Relaxed structures: Fe4Pt2Pd3

Films of Fe4Pt2Pd3 were cut with (001) or (100) faces. Each has the bulk's composition, and bare surfaces. Indices refer to the conventional cell of the ordered crystal (C2/m). The in-plane lattice was held at the bulk's, and all atoms relaxed.

Fe4Pt2Pd3 (C2/m), spin-polarized, relaxed in PBEsol:
{"group": "C2/m", "cell": {"a": 8.331, "b": 3.8, "c": 8.008, "beta": 106.65}, "sites": [["Fe", "4i", 0.0009, 0, 0.3316], ["Fe", "4i", 0.1681, 0.5, 0.8919], ["Pd", "2a", 0, 0, 0], ["Pd", "4i", 0.1645, 0.5, 0.561], ["Pt", "4i", 0.1675, 0.5, 0.2167]]}

The (001) surface of Fe4Pt2Pd3 (C2/m), 15.3 Å film, spin-polarized, relaxed in r2SCAN:
18
Lattice="3.8165 0 0 -1.9083 4.2096 0 0 0 27.4099" pbc="T T F"
Pd 0 4.151 6.409
Fe 0 1.509 7.351
Pt 1.908 3.19 8.052
Fe 1.908 0.663 8.934
Pd 0 2.353 9.817
Fe 1.908 3.992 10.627
Pt 1.908 1.415 11.484
Fe 0 3.08 12.394
Pd 0 0.51 13.224
Pd 1.908 2.241 14.186
Fe 0 3.88 15.016
Pt 0 1.335 15.926
Fe 1.908 2.968 16.783
Pd 1.908 0.397 17.593
Fe 0 2.087 18.476
Pt 1.908 3.77 19.358
Fe 1.908 1.241 20.058
Pd 0 2.809 21.001

The (001) surface of Fe4Pt2Pd3 (C2/m), 15.3 Å film, spin-polarized, relaxed in PBEsol:
18
Lattice="3.8005 0 0 -1.9002 4.1657 0 0 0 27.4099" pbc="T T F"
Pd 0 4.119 6.547
Fe 0 1.483 7.468
Pt 1.9 3.138 8.151
Fe 1.9 0.642 9.032
Pd 0 2.322 9.892
Fe 1.9 3.949 10.685
Pt 1.9 1.401 11.531
Fe 0 3.051 12.433
Pd 0 0.508 13.231
Pd 1.9 2.214 14.179
Fe 0 3.836 14.977
Pt 0 1.321 15.879
Fe 1.9 2.938 16.724
Pd 1.9 0.4 17.518
Fe 0 2.079 18.378
Pt 1.9 3.749 19.259
Fe 1.9 1.238 19.942
Pd 0 2.768 20.863

The (100) surface of Fe4Pt2Pd3 (C2/m), 8.0 Å film, spin-polarized, relaxed in r2SCAN:
18
Lattice="3.8165 0 0 0 8.1466 0 0 0 19.6741" pbc="T T F"
Pd 0 2.7 6.407
Fe 0 0.152 6.713
Pt 0 5.416 6.666
Fe 1.908 4.103 7.683
Pd 1.908 6.982 7.758
Fe 1.908 1.492 7.886
Pd 0 2.927 9.092
Fe 0 5.633 9.175
Pt 0 0.113 9.27
Pt 1.908 4.389 10.404
Fe 1.908 7.015 10.5
Pd 1.908 1.575 10.582
Fe 0 3.01 11.788
Pd 0 5.666 11.916
Fe 0 0.399 11.991
Fe 1.908 4.35 12.961
Pt 1.908 7.233 13.008
Pd 1.908 1.802 13.267

The (100) surface of Fe4Pt2Pd3 (C2/m), 8.0 Å film, spin-polarized, relaxed in PBEsol:
18
Lattice="3.8005 0 0 0 8.0086 0 0 0 19.6741" pbc="T T F"
Pd 0 2.706 6.472
Fe 0 0.197 6.738
Pt 0 5.388 6.656
Fe 1.9 4.115 7.72
Pd 1.9 6.871 7.785
Fe 1.9 1.486 7.893
Pd 0 2.895 9.105
Fe 0 5.555 9.18
Pt 0 0.127 9.255
Pt 1.9 4.299 10.419
Fe 1.9 6.88 10.495
Pd 1.9 1.531 10.569
Fe 0 2.94 11.781
Pd 0 5.564 11.89
Fe 0 0.31 11.954
Fe 1.9 4.229 12.936
Pt 1.9 7.047 13.018
Pd 1.9 1.719 13.202
